Relaxed structures: CaBr2

A uniaxial stress strained CaBr2 along [010]. Positive strain is tensile. The atoms and the rest of the lattice relaxed, so that the only stress is the imposed one.

CaBr2 (Pnnm), relaxed in PBE (SIESTA):
{"group": "Pnnm", "cell": {"a": 6.594, "b": 6.967, "c": 4.393}, "sites": [["Br", "4g", 0.2411, 0.8452, 0.5], ["Ca", "2a", 0, 0, 0]]}

CaBr2 (Pnnm), -1% uniaxial strain along [010], relaxed in PBEsol (VASP):
{"group": "Pnnm", "cell": {"a": 6.544, "b": 6.782, "c": 4.311}, "sites": [["Br", "4g", 0.2401, 0.8437, 0.5], ["Ca", "2a", 0, 0, 0]]}

CaBr2 (Pnnm), -1% uniaxial strain along [010], relaxed in PBE (SIESTA):
{"group": "Pnnm", "cell": {"a": 6.637, "b": 6.897, "c": 4.403}, "sites": [["Br", "4g", 0.2405, 0.8462, 0.5], ["Ca", "2a", 0, 0, 0]]}

CaBr2 (Pnnm), -0.5% uniaxial strain along [010], relaxed in PBEsol (VASP):
{"group": "Pnnm", "cell": {"a": 6.525, "b": 6.816, "c": 4.306}, "sites": [["Br", "4g", 0.2403, 0.843, 0.5], ["Ca", "2a", 0, 0, 0]]}

CaBr2 (Pnnm), -0.5% uniaxial strain along [010], relaxed in PBE (SIESTA):
{"group": "Pnnm", "cell": {"a": 6.615, "b": 6.932, "c": 4.399}, "sites": [["Br", "4g", 0.2408, 0.8457, 0.5], ["Ca", "2a", 0, 0, 0]]}

CaBr2 (Pnnm), +0.5% uniaxial strain along [010], relaxed in PBEsol (VASP):
{"group": "Pnnm", "cell": {"a": 6.485, "b": 6.885, "c": 4.296}, "sites": [["Br", "4g", 0.2406, 0.8417, 0.5], ["Ca", "2a", 0, 0, 0]]}

CaBr2 (Pnnm), +0.5% uniaxial strain along [010], relaxed in PBE (SIESTA):
{"group": "Pnnm", "cell": {"a": 6.571, "b": 7.001, "c": 4.39}, "sites": [["Br", "4g", 0.2412, 0.8446, 0.5], ["Ca", "2a", 0, 0, 0]]}

CaBr2 (Pnnm), +1% uniaxial strain along [010], relaxed in PBEsol (VASP):
{"group": "Pnnm", "cell": {"a": 6.465, "b": 6.919, "c": 4.292}, "sites": [["Br", "4g", 0.2406, 0.841, 0.5], ["Ca", "2a", 0, 0, 0]]}

CaBr2 (Pnnm), +1% uniaxial strain along [010], relaxed in PBE (SIESTA):
{"group": "Pnnm", "cell": {"a": 6.55, "b": 7.036, "c": 4.385}, "sites": [["Br", "4g", 0.2414, 0.8441, 0.5], ["Ca", "2a", 0, 0, 0]]}

CaBr2 (Pnnm), +1% uniaxial strain along [010], other dimensions held, relaxed in PBEsol (VASP):
{"group": "Pnnm", "cell": {"a": 6.506, "b": 6.919, "c": 4.301}, "sites": [["Br", "4g", 0.2381, 0.8394, 0.5], ["Ca", "2a", 0, 0, 0]]}

CaBr2 (Pnnm), +1% uniaxial strain along [010], other dimensions held, relaxed in PBE (SIESTA):
{"group": "Pnnm", "cell": {"a": 6.594, "b": 7.036, "c": 4.393}, "sites": [["Br", "4g", 0.2392, 0.8427, 0.5], ["Ca", "2a", 0, 0, 0]]}
